Relaxed structures: Ba2SrIrO6

In Ba2SrIrO6, every Sr atom was replaced by Ca or Bi. Each began in the structure of Ba2SrIrO6, and the atoms and the lattice relaxed within its symmetry.

Ba2SrIrO6 (Fm-3m), spin-polarized, not the ground state, unstable to distortion according to a learned potential, relaxed in PBE (CP2K):
{"group": "Fm-3m", "cell": {"a": 8.675}, "sites": [["Ba", "8c", 0.25, 0.25, 0.25], ["Ir", "4b", 0, 0, 0.5], ["O", "24e", 0, 0, 0.2764], ["Sr", "4a", 0, 0, 0]]}

Ba2CaIrO6 (Fm-3m), spin-polarized, relaxed in PBEsol (GPAW):
{"group": "Fm-3m", "cell": {"a": 8.324}, "sites": [["Ba", "8c", 0.25, 0.25, 0.25], ["Ca", "4a", 0, 0, 0], ["Ir", "4b", 0, 0, 0.5], ["O", "24e", 0, 0, 0.2691]]}

Ba2BiIrO6 (Fm-3m), spin-polarized, unstable to distortion according to a learned potential, relaxed in PBEsol (GPAW):
{"group": "Fm-3m", "cell": {"a": 8.463}, "sites": [["Ba", "8c", 0.25, 0.25, 0.25], ["Bi", "4a", 0, 0, 0], ["Ir", "4b", 0, 0, 0.5], ["O", "24e", 0, 0, 0.2683]]}

Ba2BiIrO6 (Fm-3m), spin-polarized, unstable to distortion according to a learned potential, relaxed in PBE (CP2K):
{"group": "Fm-3m", "cell": {"a": 8.618}, "sites": [["Ba", "8c", 0.25, 0.25, 0.25], ["Bi", "4a", 0, 0, 0], ["Ir", "4b", 0, 0, 0.5], ["O", "24e", 0, 0, 0.2695]]}
